Relaxed structures: Bi2Si3O9

In Bi2Si3O9, one Bi atom in 4 was replaced by K, Er or Lu. All runs used one cell of 28 atoms, in which the atoms and the lattice relaxed.

K substituting for Bi in Bi2Si3O9 (P63/m), 1 in 4, relaxed in PBEsol:
{"group": "P3", "cell": {"a": 6.777, "c": 9.882}, "sites": [["Bi", "1b", "1/3", "2/3", 0.4971], ["Bi", "1c", "2/3", "1/3", 0.5115], ["Bi", "1c", "2/3", "1/3", 0.9881], ["K", "1b", "1/3", "2/3", 0.0313], ["O", "3d", 0.0004, 0.2241, 0.7533], ["O", "3d", 0.0358, 0.6317, 0.6141], ["O", "3d", 0.0526, 0.8038, 0.2471], ["O", "3d", 0.4135, 0.0608, 0.384], ["O", "3d", 0.4177, 0.3809, 0.8828], ["O", "3d", 0.4187, 0.0778, 0.1101], ["Si", "3d", 0.2556, 0.2555, 0.7518], ["Si", "3d", 0.2796, 0.06, 0.2475]]}

K substituting for Bi in Bi2Si3O9 (P63/m), 1 in 4, relaxed in r2SCAN:
{"group": "P3", "cell": {"a": 6.791, "c": 9.8}, "sites": [["Bi", "1b", "1/3", "2/3", 0.4958], ["Bi", "1c", "2/3", "1/3", 0.5136], ["Bi", "1c", "2/3", "1/3", 0.9864], ["K", "1b", "1/3", "2/3", 0.0365], ["O", "3d", 0.0428, 0.6375, 0.6138], ["O", "3d", 0.0559, 0.808, 0.2467], ["O", "3d", 0.2229, 0.0026, 0.7536], ["O", "3d", 0.4142, 0.0695, 0.3844], ["O", "3d", 0.418, 0.3811, 0.882], ["O", "3d", 0.4187, 0.0834, 0.1097], ["Si", "3d", 0.0034, 0.7469, 0.7517], ["Si", "3d", 0.2798, 0.064, 0.2474]]}

Er substituting for Bi in Bi2Si3O9 (P63/m), 1 in 4, spin-polarized, relaxed in PBEsol:
{"group": "P3", "cell": {"a": 6.704, "c": 9.752}, "sites": [["Bi", "1b", "1/3", "2/3", 0.478], ["Bi", "1c", "2/3", "1/3", 0.5255], ["Bi", "1c", "2/3", "1/3", 0.9764], ["Er", "1b", "1/3", "2/3", 0.0237], ["O", "3d", 0.0474, 0.7978, 0.2444], ["O", "3d", 0.0666, 0.649, 0.6114], ["O", "3d", 0.0685, 0.6518, 0.8912], ["O", "3d", 0.2509, 0.0503, 0.7496], ["O", "3d", 0.4126, 0.0671, 0.3901], ["O", "3d", 0.4203, 0.0515, 0.1122], ["Si", "3d", 0.0576, 0.7756, 0.7516], ["Si", "3d", 0.2815, 0.0547, 0.2483]]}

Er substituting for Bi in Bi2Si3O9 (P63/m), 1 in 4, spin-polarized, relaxed in r2SCAN:
{"group": "P3", "cell": {"a": 6.734, "c": 9.661}, "sites": [["Bi", "1b", "1/3", "2/3", 0.4785], ["Bi", "1c", "2/3", "1/3", 0.5261], ["Bi", "1c", "2/3", "1/3", 0.9753], ["Er", "1b", "1/3", "2/3", 0.0251], ["O", "3d", 0.05, 0.8021, 0.2433], ["O", "3d", 0.0719, 0.6537, 0.6115], ["O", "3d", 0.0725, 0.6584, 0.8919], ["O", "3d", 0.2488, 0.0522, 0.7486], ["O", "3d", 0.4114, 0.0734, 0.3907], ["O", "3d", 0.4216, 0.0567, 0.1125], ["Si", "3d", 0.0601, 0.779, 0.7517], ["Si", "3d", 0.281, 0.0579, 0.2481]]}

Lu substituting for Bi in Bi2Si3O9 (P63/m), 1 in 4, relaxed in PBEsol:
{"group": "P3", "cell": {"a": 6.69, "c": 9.757}, "sites": [["Bi", "1b", "1/3", "2/3", 0.4782], ["Bi", "1c", "2/3", "1/3", 0.5249], ["Bi", "1c", "2/3", "1/3", 0.977], ["Lu", "1b", "1/3", "2/3", 0.0195], ["O", "3d", 0.0446, 0.7958, 0.2441], ["O", "3d", 0.066, 0.6482, 0.6123], ["O", "3d", 0.069, 0.6521, 0.8921], ["O", "3d", 0.2514, 0.0504, 0.7504], ["O", "3d", 0.4127, 0.0652, 0.3895], ["O", "3d", 0.4188, 0.0457, 0.1115], ["Si", "3d", 0.0576, 0.7752, 0.7524], ["Si", "3d", 0.2807, 0.0514, 0.2478]]}

Lu substituting for Bi in Bi2Si3O9 (P63/m), 1 in 4, relaxed in r2SCAN:
{"group": "P3", "cell": {"a": 6.721, "c": 9.666}, "sites": [["Bi", "1b", "1/3", "2/3", 0.4783], ["Bi", "1c", "2/3", "1/3", 0.5256], ["Bi", "1c", "2/3", "1/3", 0.9764], ["Lu", "1b", "1/3", "2/3", 0.0208], ["O", "3d", 0.0475, 0.8003, 0.2434], ["O", "3d", 0.0716, 0.6532, 0.6121], ["O", "3d", 0.0731, 0.6585, 0.8926], ["O", "3d", 0.2494, 0.0524, 0.7493], ["O", "3d", 0.4117, 0.0715, 0.3903], ["O", "3d", 0.4204, 0.0519, 0.112], ["Si", "3d", 0.0602, 0.7788, 0.7522], ["Si", "3d", 0.2804, 0.055, 0.2478]]}
